Relaxed structures: Na2AuCoO4

Films of Na2AuCoO4 with (010) faces were cut to different thicknesses. Each has the bulk's composition, and bare surfaces. Indices refer to the conventional cell of the ordered crystal (Amm2). The in-plane lattice was held at the bulk's, and all atoms relaxed.

Na2AuCoO4 (Amm2), spin-polarized, not the ground state, relaxed in r2SCAN+rVV10:
{"group": "Amm2", "cell": {"a": 5.654, "b": 3.452, "c": 11.008}, "sites": [["Au", "2b", 0.5, 0, 0.7105], ["Co", "2a", 0, 0, 0.7164], ["Na", "2a", 0, 0, 0.9978], ["Na", "2b", 0.5, 0, 0.4318], ["O", "4c", 0.2248, 0, 0.5975], ["O", "4c", 0.2364, 0, 0.8297]]}

The (010) surface of Na2AuCoO4 (Amm2), 3.6 Å film, spin-polarized, not the ground state, relaxed in r2SCAN:
16
Lattice="11.0319 0 0 0 5.6639 0 0 0 14.8064" pbc="T T F"
Na 5.378 0 6.638
Co 2.355 0 6.698
O 3.612 1.312 6.742
Au 2.346 2.832 6.73
O 3.612 4.352 6.742
O 1.087 1.3 6.761
Na 10.427 2.832 6.793
O 1.087 4.364 6.761
O 6.603 1.3 8.046
Na 4.911 2.832 8.013
O 6.603 4.364 8.046
Co 7.871 0 8.108
O 9.128 1.312 8.065
Au 7.862 2.832 8.077
O 9.128 4.352 8.065
Na 10.894 0 8.168

The (010) surface of Na2AuCoO4 (Amm2), 3.6 Å film, spin-polarized, not the ground state, relaxed in PBEsol:
16
Lattice="10.9818 0 0 0 5.6583 0 0 0 14.8064" pbc="T T F"
O 1.092 1.3 6.634
Na 10.357 2.829 6.629
O 1.092 4.358 6.634
Co 2.35 0 6.702
Na 5.359 0 6.735
Au 2.34 2.829 6.731
O 3.59 1.31 6.868
O 3.59 4.349 6.868
O 9.081 1.31 7.938
O 9.081 4.349 7.938
Co 7.841 0 8.104
Na 10.85 0 8.072
Au 7.831 2.829 8.075
O 6.583 1.3 8.172
Na 4.866 2.829 8.178
O 6.583 4.358 8.172

The (010) surface of Na2AuCoO4 (Amm2), 5.4 Å film, spin-polarized, not the ground state, relaxed in r2SCAN:
24
Lattice="11.0319 0 0 0 5.6639 0 0 0 16.6127" pbc="T T F"
Co 2.348 0 6.517
Au 2.344 2.832 6.547
O 1.069 1.3 6.553
O 3.614 1.31 6.582
O 1.069 4.364 6.553
O 3.614 4.354 6.582
Na 5.36 0 6.686
Na 10.45 2.832 6.675
Na 0.085 0 8.306
Co 7.92 0 8.306
O 6.614 1.27 8.306
O 9.16 1.342 8.306
Na 4.64 2.832 8.306
Au 7.849 2.832 8.306
O 9.16 4.322 8.306
O 6.614 4.394 8.306
Na 5.36 0 9.927
Na 10.45 2.832 9.938
O 3.614 1.31 10.031
O 3.614 4.354 10.031
Co 2.348 0 10.095
O 1.069 1.3 10.06
Au 2.344 2.832 10.065
O 1.069 4.364 10.06

The (010) surface of Na2AuCoO4 (Amm2), 5.4 Å film, spin-polarized, not the ground state, relaxed in PBEsol:
24
Lattice="10.9818 0 0 0 5.6583 0 0 0 16.6127" pbc="T T F"
Co 2.335 0 6.505
O 1.073 1.299 6.529
Au 2.337 2.829 6.53
O 1.073 4.359 6.529
O 3.589 1.3 6.562
O 3.589 4.359 6.562
Na 5.38 0 6.677
Na 10.36 2.829 6.674
Na 0.065 0 8.306
Co 7.879 0 8.306
O 6.569 1.277 8.306
O 9.121 1.349 8.306
Na 4.666 2.829 8.306
Au 7.809 2.829 8.306
O 9.121 4.309 8.306
O 6.569 4.381 8.306
Na 5.38 0 9.935
Na 10.36 2.829 9.939
Co 2.335 0 10.107
O 1.073 1.299 10.084
O 3.589 1.3 10.051
Au 2.337 2.829 10.083
O 1.073 4.359 10.084
O 3.589 4.359 10.051

The (010) surface of Na2AuCoO4 (Amm2), 7.2 Å film, spin-polarized, not the ground state, relaxed in r2SCAN:
32
Lattice="11.0319 0 0 0 5.6639 0 0 0 18.419" pbc="T T F"
Co 2.347 0 6.618
O 1.074 1.299 6.64
O 1.074 4.364 6.64
Na 5.372 0 6.706
O 3.61 1.31 6.702
Au 2.34 2.832 6.652
Na 10.425 2.832 6.724
O 3.61 4.354 6.702
O 6.603 1.275 8.246
O 9.154 1.337 8.201
Na 4.744 2.832 8.242
Au 7.848 2.832 8.24
O 9.154 4.327 8.201
O 6.603 4.389 8.246
Na 0.008 0 8.299
Co 7.909 0 8.256
Na 5.524 0 10.12
Co 2.394 0 10.163
O 1.087 1.275 10.173
O 3.638 1.337 10.218
Au 2.332 2.832 10.179
Na 10.26 2.832 10.177
O 3.638 4.327 10.218
O 1.087 4.389 10.173
Na 10.888 0 11.713
O 9.126 1.31 11.717
Na 4.909 2.832 11.695
O 9.126 4.354 11.717
Co 7.863 0 11.801
O 6.59 1.299 11.779
Au 7.856 2.832 11.767
O 6.59 4.364 11.779

The (010) surface of Na2AuCoO4 (Amm2), 7.2 Å film, spin-polarized, not the ground state, relaxed in PBEsol:
32
Lattice="10.9818 0 0 0 5.6583 0 0 0 18.419" pbc="T T F"
Co 2.337 0 6.562
O 1.076 1.297 6.566
O 3.588 1.303 6.64
Au 2.334 2.829 6.585
O 1.076 4.361 6.566
O 3.588 4.355 6.64
Na 5.376 0 6.679
Na 10.355 2.829 6.686
Co 7.87 0 8.239
O 6.566 1.278 8.247
O 9.11 1.337 8.183
Au 7.809 2.829 8.231
O 9.11 4.321 8.183
O 6.566 4.38 8.247
Na 0.033 0 8.292
Na 4.709 2.829 8.255
Na 5.524 0 10.127
Co 2.379 0 10.18
O 1.075 1.278 10.172
O 3.619 1.337 10.236
Au 2.318 2.829 10.188
Na 10.2 2.829 10.164
O 3.619 4.321 10.236
O 1.075 4.38 10.172
Na 10.867 0 11.74
Na 4.865 2.829 11.733
O 9.079 1.303 11.779
Au 7.825 2.829 11.834
O 9.079 4.355 11.779
Co 7.828 0 11.857
O 6.567 1.297 11.853
O 6.567 4.361 11.853

The (010) surface of Na2AuCoO4 (Amm2), 9.0 Å film, spin-polarized, not the ground state, relaxed in r2SCAN:
40
Lattice="11.0319 0 0 0 5.6639 0 0 0 20.2253" pbc="T T F"
Co 2.342 0 6.572
O 1.065 1.3 6.605
O 3.606 1.311 6.647
Au 2.336 2.832 6.606
O 1.065 4.364 6.605
O 3.606 4.353 6.647
Na 5.357 0 6.74
Na 10.433 2.832 6.735
Na 0.041 0 8.304
Co 7.914 0 8.31
O 6.608 1.272 8.299
O 9.157 1.339 8.287
Na 4.694 2.832 8.278
Au 7.847 2.832 8.303
O 9.157 4.325 8.287
O 6.608 4.392 8.299
Co 2.392 0 10.113
Na 5.492 0 10.113
O 1.081 1.277 10.113
O 3.645 1.336 10.113
Au 2.334 2.832 10.113
Na 10.315 2.832 10.113
O 3.645 4.328 10.113
O 1.081 4.387 10.113
Na 0.041 0 11.921
Co 7.914 0 11.915
O 6.608 1.272 11.927
O 9.157 1.339 11.938
Na 4.694 2.832 11.948
Au 7.847 2.832 11.922
O 9.157 4.325 11.938
O 6.608 4.392 11.927
Na 5.357 0 13.486
Na 10.433 2.832 13.49
O 1.065 1.3 13.62
O 3.606 1.311 13.578
Au 2.336 2.832 13.619
O 1.065 4.364 13.62
O 3.606 4.353 13.578
Co 2.342 0 13.653

The (010) surface of Na2AuCoO4 (Amm2), 9.0 Å film, spin-polarized, not the ground state, relaxed in PBEsol:
40
Lattice="10.9818 0 0 0 5.6583 0 0 0 20.2253" pbc="T T F"
Co 2.332 0 6.523
O 1.071 1.297 6.54
Au 2.331 2.829 6.547
O 1.071 4.361 6.54
O 3.583 1.301 6.587
O 3.583 4.357 6.587
Na 5.368 0 6.697
Na 10.357 2.829 6.696
O 9.113 1.341 8.235
O 9.113 4.317 8.235
Na 0.042 0 8.289
Co 7.874 0 8.267
O 6.57 1.277 8.265
Na 4.691 2.829 8.276
Au 7.809 2.829 8.261
O 6.57 4.381 8.265
Co 2.376 0 10.113
Na 5.519 0 10.113
O 1.073 1.278 10.113
O 3.619 1.331 10.113
Au 2.32 2.829 10.113
Na 10.22 2.829 10.113
O 3.619 4.328 10.113
O 1.073 4.38 10.113
Na 0.042 0 11.936
Na 4.691 2.829 11.95
Co 7.874 0 11.958
O 6.57 1.277 11.96
O 9.113 1.341 11.99
Au 7.809 2.829 11.965
O 9.113 4.317 11.99
O 6.57 4.381 11.96
Na 5.368 0 13.528
Na 10.357 2.829 13.53
O 3.583 1.301 13.638
O 3.583 4.357 13.638
Co 2.332 0 13.703
O 1.071 1.297 13.685
Au 2.331 2.829 13.678
O 1.071 4.361 13.685

The (010) surface of Na2AuCoO4 (Amm2), 9.0 Å film, spin-polarized, not the ground state, relaxed in r2SCAN+rVV10:
40
Lattice="11.0073 0 0 0 5.654 0 0 0 20.2253" pbc="T T F"
Co 2.337 0 6.648
O 1.059 1.297 6.674
O 3.601 1.309 6.722
Au 2.329 2.827 6.683
O 3.601 4.345 6.722
O 1.059 4.357 6.674
Na 5.349 0 6.786
Na 10.406 2.827 6.788
Na 0.028 0 8.345
O 6.591 1.269 8.343
O 9.139 1.338 8.339
Na 4.696 2.827 8.321
O 9.139 4.316 8.339
O 6.591 4.385 8.343
Co 7.897 0 8.361
Au 7.829 2.827 8.354
Co 2.39 0 10.113
Na 5.467 0 10.113
O 1.076 1.273 10.113
O 3.641 1.336 10.113
Au 2.327 2.827 10.113
Na 10.302 2.827 10.113
O 3.641 4.318 10.113
O 1.076 4.381 10.113
Na 0.028 0 11.881
Co 7.897 0 11.864
O 6.591 1.269 11.882
O 9.139 1.338 11.887
Na 4.696 2.827 11.905
Au 7.829 2.827 11.871
O 9.139 4.316 11.887
O 6.591 4.385 11.882
Na 5.349 0 13.44
Na 10.406 2.827 13.437
O 3.601 1.309 13.503
Au 2.329 2.827 13.542
O 3.601 4.345 13.503
Co 2.337 0 13.577
O 1.059 1.297 13.551
O 1.059 4.357 13.551
